Crystal record: Fe2Co3Ni3 (P-4m2)

The starting structure is that of Ni3Fe (Pm-3m), with half of the Ni replaced by Co in one ordered arrangement.

Method
The geometry is from PBEsol (VASP, 450 eV cutoff) under symmetry constraints. Values from the machine-learned potential PET-OMat-S follow a separate relaxation.

Computing times, on virtual CPUs of a shared server
Method | k-points | One run
PBEsol (VASP) | 11×11×6 | 2.4 min on 4 CPUs
PET-OMat-S | n/a | under 1 s on 1 CPU
One run is the wall time to compute the 8-atom cell from scratch, at fixed geometry with those k-points, plus any analysis of its bands, orbitals and charges, which differs between methods.

The density of states is a broadened average over interpolated bands, and can be 20% or more from the value at the Fermi level itself. The spins were started parallel, and another order may lie lower. The k-mesh alone can make changes of about 3% in the density of states, so its trend here is hardly resolved.

Structure
The crystal is tetragonal (P-4m2). Its primitive cell in POSCAR format:
Fe2Co3Ni3
1.0
2.4787 0 2.4787
2.4787 0 -2.4787
0 6.8757 0
Fe Co Ni
2 3 3
Direct
0 0 0
0 0 0.5
0.5 0 0.2517
0.5 0.5 0.5
0 0.5 0.7483
0.5 0.5 0
0 0.5 0.2486
0.5 0 0.7514

Properties
Formation energy (eV/atom): PBEsol gives −0.040, PET-OMat-S gives −0.044
Spin moment per atom (μB): PBEsol gives 1.47
Volume per atom (Å³): PBEsol gives 10.56, PET-OMat-S gives 11.00
Bulk modulus (GPa): PET-OMat-S gives 176
Density of states at E_F (states/eV per atom): PBEsol gives 0.76

It has no band gap in PBEsol, and the states at the Fermi level are mainly Co d and Ni d.

Stability
At 0 K, PET-OMat-S finds no imaginary vibration in a supercell of 64 atoms.